Relaxed structures: Fe6CoPt2Ni

In Fe6CoPt2Ni, every Ni atom was replaced by Mn, Ru or Rh. Each began in the structure of Fe6CoPt2Ni, and the atoms and the lattice relaxed within its symmetry.

Fe6CoPt2Ni (P4mm), spin-polarized, relaxed in PBEsol (VASP):
{"group": "P4mm", "cell": {"a": 2.711, "c": 16.342}, "sites": [["Co", "1b", 0.5, 0.5, 0.1814], ["Fe", "1a", 0, 0, 0.0931], ["Fe", "1a", 0, 0, 0.273], ["Fe", "1a", 0, 0, 0.498], ["Fe", "1a", 0, 0, 0.7223], ["Fe", "1a", 0, 0, 0.9128], ["Fe", "1b", 0.5, 0.5, 0.0026], ["Ni", "1b", 0.5, 0.5, 0.8218], ["Pt", "1b", 0.5, 0.5, 0.3847], ["Pt", "1b", 0.5, 0.5, 0.6103]]}
